Relaxed structures: In4SbPBi2

Biaxial strain was applied to In4SbPBi2 in the (001) plane. Positive strain is tensile. The atoms and the rest of the lattice relaxed, so that the only stress is the imposed one.

In4SbPBi2 (I-4), relaxed in vdW-DF3-opt2 (Quantum ESPRESSO):
{"group": "I-4", "cell": {"a": 6.507, "c": 12.923}, "sites": [["Bi", "2a", 0, 0, 0], ["Bi", "2c", 0, 0.5, 0.25], ["In", "8g", 0.2239, 0.7326, 0.6313], ["P", "2d", 0, 0.5, 0.75], ["Sb", "2b", 0, 0, 0.5]]}

In4SbPBi2 (I-4), relaxed in r2SCAN+rVV10 (our DFT code):
{"group": "I-4", "cell": {"a": 6.463, "c": 12.836}, "sites": [["Bi", "2a", 0, 0, 0], ["Bi", "2c", 0, 0.5, 0.25], ["In", "8g", 0.2237, 0.7323, 0.6314], ["P", "2d", 0, 0.5, 0.75], ["Sb", "2b", 0, 0, 0.5]]}

In4SbPBi2 (I-4), relaxed in BLYP (SIESTA):
{"group": "I-4", "cell": {"a": 6.752, "c": 13.417}, "sites": [["Bi", "2a", 0, 0, 0], ["Bi", "2c", 0, 0.5, 0.25], ["In", "8g", 0.2249, 0.7331, 0.6312], ["P", "2d", 0, 0.5, 0.75], ["Sb", "2b", 0, 0, 0.5]]}

In4SbPBi2 (I-4), +1% biaxial strain in the (001) plane, relaxed in r2SCAN (our DFT code):
{"group": "I-4", "cell": {"a": 6.563, "c": 12.764}, "sites": [["Bi", "2a", 0, 0, 0], ["Bi", "2c", 0, 0.5, 0.25], ["In", "8g", 0.2239, 0.7324, 0.6315], ["P", "2d", 0, 0.5, 0.75], ["Sb", "2b", 0, 0, 0.5]]}

In4SbPBi2 (I-4), +1% biaxial strain in the (001) plane, relaxed in PBEsol (our DFT code):
{"group": "I-4", "cell": {"a": 6.528, "c": 12.682}, "sites": [["Bi", "2a", 0, 0, 0], ["Bi", "2c", 0, 0.5, 0.25], ["In", "8g", 0.2234, 0.7322, 0.6315], ["P", "2d", 0, 0.5, 0.75], ["Sb", "2b", 0, 0, 0.5]]}

In4SbPBi2 (I-4), +1% biaxial strain in the (001) plane, relaxed in r2SCAN+rVV10 (our DFT code):
{"group": "I-4", "cell": {"a": 6.528, "c": 12.687}, "sites": [["Bi", "2a", 0, 0, 0], ["Bi", "2c", 0, 0.5, 0.25], ["In", "8g", 0.2239, 0.7324, 0.6315], ["P", "2d", 0, 0.5, 0.75], ["Sb", "2b", 0, 0, 0.5]]}

In4SbPBi2 (I-4), +2% biaxial strain in the (001) plane, relaxed in r2SCAN (our DFT code):
{"group": "I-4", "cell": {"a": 6.628, "c": 12.618}, "sites": [["Bi", "2a", 0, 0, 0], ["Bi", "2c", 0, 0.5, 0.25], ["In", "8g", 0.2239, 0.7324, 0.6315], ["P", "2d", 0, 0.5, 0.75], ["Sb", "2b", 0, 0, 0.5]]}

In4SbPBi2 (I-4), +2% biaxial strain in the (001) plane, relaxed in PBEsol (our DFT code):
{"group": "I-4", "cell": {"a": 6.592, "c": 12.53}, "sites": [["Bi", "2a", 0, 0, 0], ["Bi", "2c", 0, 0.5, 0.25], ["In", "8g", 0.2235, 0.7323, 0.6316], ["P", "2d", 0, 0.5, 0.75], ["Sb", "2b", 0, 0, 0.5]]}

In4SbPBi2 (I-4), +2% biaxial strain in the (001) plane, relaxed in r2SCAN+rVV10 (our DFT code):
{"group": "I-4", "cell": {"a": 6.592, "c": 12.535}, "sites": [["Bi", "2a", 0, 0, 0], ["Bi", "2c", 0, 0.5, 0.25], ["In", "8g", 0.224, 0.7324, 0.6315], ["P", "2d", 0, 0.5, 0.75], ["Sb", "2b", 0, 0, 0.5]]}

In4SbPBi2 (I-4), +3% biaxial strain in the (001) plane, relaxed in r2SCAN (our DFT code):
{"group": "I-4", "cell": {"a": 6.693, "c": 12.469}, "sites": [["Bi", "2a", 0, 0, 0], ["Bi", "2c", 0, 0.5, 0.25], ["In", "8g", 0.224, 0.7325, 0.6316], ["P", "2d", 0, 0.5, 0.75], ["Sb", "2b", 0, 0, 0.5]]}

In4SbPBi2 (I-4), +3% biaxial strain in the (001) plane, relaxed in PBEsol (our DFT code):
{"group": "I-4", "cell": {"a": 6.657, "c": 12.372}, "sites": [["Bi", "2a", 0, 0, 0], ["Bi", "2c", 0, 0.5, 0.25], ["In", "8g", 0.2236, 0.7323, 0.6317], ["P", "2d", 0, 0.5, 0.75], ["Sb", "2b", 0, 0, 0.5]]}

In4SbPBi2 (I-4), +3% biaxial strain in the (001) plane, relaxed in vdW-DF3-opt2 (Quantum ESPRESSO):
{"group": "I-4", "cell": {"a": 6.703, "c": 12.466}, "sites": [["Bi", "2a", 0, 0, 0], ["Bi", "2c", 0, 0.5, 0.25], ["In", "8g", 0.2241, 0.7328, 0.6315], ["P", "2d", 0, 0.5, 0.75], ["Sb", "2b", 0, 0, 0.5]]}

In4SbPBi2 (I-4), +3% biaxial strain in the (001) plane, relaxed in r2SCAN+rVV10 (our DFT code):
{"group": "I-4", "cell": {"a": 6.657, "c": 12.379}, "sites": [["Bi", "2a", 0, 0, 0], ["Bi", "2c", 0, 0.5, 0.25], ["In", "8g", 0.2241, 0.7325, 0.6316], ["P", "2d", 0, 0.5, 0.75], ["Sb", "2b", 0, 0, 0.5]]}

In4SbPBi2 (I-4), +3% biaxial strain in the (001) plane, relaxed in BLYP (SIESTA):
{"group": "I-4", "cell": {"a": 6.955, "c": 13.026}, "sites": [["Bi", "2a", 0, 0, 0], ["Bi", "2c", 0, 0.5, 0.25], ["In", "8g", 0.2249, 0.7331, 0.6313], ["P", "2d", 0, 0.5, 0.75], ["Sb", "2b", 0, 0, 0.5]]}

In4SbPBi2 (I-4), +3% biaxial strain in the (001) plane, other dimensions held, relaxed in r2SCAN (our DFT code):
{"group": "I-4", "cell": {"a": 6.693, "c": 12.907}, "sites": [["Bi", "2a", 0, 0, 0], ["Bi", "2c", 0, 0.5, 0.25], ["In", "8g", 0.2238, 0.7323, 0.6314], ["P", "2d", 0, 0.5, 0.75], ["Sb", "2b", 0, 0, 0.5]]}

In4SbPBi2 (I-4), +3% biaxial strain in the (001) plane, other dimensions held, relaxed in PBEsol (our DFT code):
{"group": "I-4", "cell": {"a": 6.657, "c": 12.831}, "sites": [["Bi", "2a", 0, 0, 0], ["Bi", "2c", 0, 0.5, 0.25], ["In", "8g", 0.2234, 0.7322, 0.6315], ["P", "2d", 0, 0.5, 0.75], ["Sb", "2b", 0, 0, 0.5]]}

In4SbPBi2 (I-4), +3% biaxial strain in the (001) plane, other dimensions held, relaxed in r2SCAN+rVV10 (our DFT code):
{"group": "I-4", "cell": {"a": 6.657, "c": 12.836}, "sites": [["Bi", "2a", 0, 0, 0], ["Bi", "2c", 0, 0.5, 0.25], ["In", "8g", 0.2238, 0.7323, 0.6314], ["P", "2d", 0, 0.5, 0.75], ["Sb", "2b", 0, 0, 0.5]]}
